Crystal record: Li2BaI4 (P-42m)

Li2BaI4 was built from Cu2HgI4 (P-42m) by replacing Cu by Li, then replacing Hg by Ba.

Method
We optimised the atoms and lattice with plane-wave PBE in ABINIT, keeping the symmetry. We then ran the hybrid HSE06 (VASP) on the result. For comparison we relaxed it with the machine-learned potential PET-OMAD-S and PBEsol (GPAW).

Computing times, on virtual CPUs of a shared server
Method | k-points | One run
PBE (ABINIT) | 4×4×4 | 3.1 min on 2 CPUs
PBEsol (GPAW) | 4×4×4 | not given
LAK (VASP) | 4×4×4 | not given
HSE06 (VASP) | 2×2×2 | not given
PET-OMAD-S | n/a | under 1 s on 1 CPU
One run is the wall time to compute the 7-atom cell from scratch, at fixed geometry with those k-points, plus any analysis of its bands, orbitals and charges, which differs between methods.

A machine-learned potential finds that this structure, once disturbed, distorts and gains at least 47 meV per atom. Spin-orbit coupling is left out of the properties listed below, though the crystal holds I. The formation energy's elemental references include the I2 molecule.

Structure
The crystal is tetragonal (P-42m). Its primitive cell in POSCAR format:
Li2BaI4
1.0
0 6.5565 0
-6.5565 0 0
0 0 7.6475
Li I Ba
2 4 1
Direct
0.5 0 0.5
0 0.5 0.5
0.2668 0.7332 0.292
0.7332 0.2668 0.292
0.7332 0.7332 0.708
0.2668 0.2668 0.708
0 0 0

Ba has 4 I at 3.33 Å; Li has 4 I at 2.82 Å.

Stability
At 0 K, PBE in the program VASP finds no imaginary vibration at the zone centre, though PET-OMAD-S finds almost no stiffness against one strain.

Properties
Property | Method and value
Band gap (eV) | PBE gives 3.71, HSE06 gives 4.68, PBEsol gives 3.63
Formation energy (eV/atom) | PBE gives −1.518, PET-OMAD-S gives −1.479
Volume per atom (Å³) | PBE gives 46.96, PET-OMAD-S gives 44.12, PBEsol gives 44.27
Harmonic-mean electron mass (m_e) | PBE gives 0.436
Highest TO phonon at Γ (cm⁻¹) | PET-OMAD-S gives 296

In PBE the gap is indirect; the valence edge is mainly I p; the conduction edge is mainly I s and Ba d.